Relaxed structures: AlBN2

In AlBN2, every Al atom was replaced by Sc, In or Sb. Each began in the structure of AlBN2, and the atoms and the lattice relaxed within its symmetry.

SbBN2 (P-6m2), held on the lattice of AlBN2, relaxed in rev-vdW-DF2 (VASP):
{"group": "P-6m2", "cell": {"a": 2.875, "c": 6.906}, "sites": [["B", "1b", 0, 0, 0.5], ["N", "1d", "1/3", "2/3", 0.5], ["N", "1e", "2/3", "1/3", 0], ["Sb", "1a", 0, 0, 0]]}
